Computed properties of HfNbCSi (Pmn21)

HfNbCSi was built from HfTiCSi (Pmn21; itself made from TiSi by substitution) by replacing Ti by Nb.

Method
We optimised the atoms and lattice with plane-wave PBEsol in our DFT code, keeping the symmetry. For comparison we relaxed it with the machine-learned potential PET-MAD-S 1.6.

Computing times, on virtual CPUs of a shared Intel Xeon server
Method | k-points | One run
PBEsol (our DFT code) | 13×6×8 | 3.2 min on 1 CPU
v2-sregTM (VASP) | 13×6×8 | not given
r2SCAN (VASP) | 13×6×8 | not given
HSE06 (our DFT code) | 11×5×7 | 2.2 min on 6 CPUs
HSE12s (our DFT code) | 11×5×7 | 2.6 min on 6 CPUs
PET-MAD-S 1.6 | n/a | under 1 s on 1 CPU
One run is the wall time to compute the 8-atom cell from scratch, at fixed geometry with those k-points, plus any analysis of its bands, orbitals and charges, which differs between methods.

The formation energy's elemental references include diamond-cubic C. The resistivity is only the part that phonons cause in a perfect, ordered crystal, by the Boltzmann equation with harmonic phonons and no thermal expansion. In tests, half of 74 compounds measured 1.1 to 2 times r2SCAN's value, or 1.2 to 2.1 times PBEsol's, in part from their defects. A quarter measured more, carbides often several times as much, and a few about a third less than was computed. Spin-orbit coupling is left out, and can matter with Hf: in tests with Ta, W, Re, Ir and Pt, leaving it out put the resistivity 4 to 36% low. With a mean free path under about 3 nm a real metal's resistivity begins to saturate. That is left out, and may be why PBEsol puts titanium's and vanadium's about 25% high. The mean over directions is the inverse of the mean conductivity, and is near a polycrystal's value.

Structure
Orthorhombic, Pmn21 (No. 31), with a = 3.090 Å, b = 6.983 Å, c = 5.463 Å
C 2a (0, 0.167, 0.760)
Si 2a (0, 0.707, 0.676)
Nb 2a (0, 0.022, 0.391)
Hf 2a (0, 0.625, 0.174)

Stability
At 0 K, PBEsol finds no imaginary vibration in a supercell of 128 atoms.

Properties
Property | PBEsol | PET-MAD-S 1.6
Formation energy (eV/atom) | −0.517 | −0.556
Volume per atom (Å³) | 14.73 | 15.12
Resistivity from phonons at 300 K (mean over directions), in μΩ cm | 80.9 | n/a
Bulk modulus (GPa) | 151 | 162

It has no band gap in PBEsol, and the states at the Fermi level are mainly Nb d and Hf d. It has none in HSE06 or HSE12s either.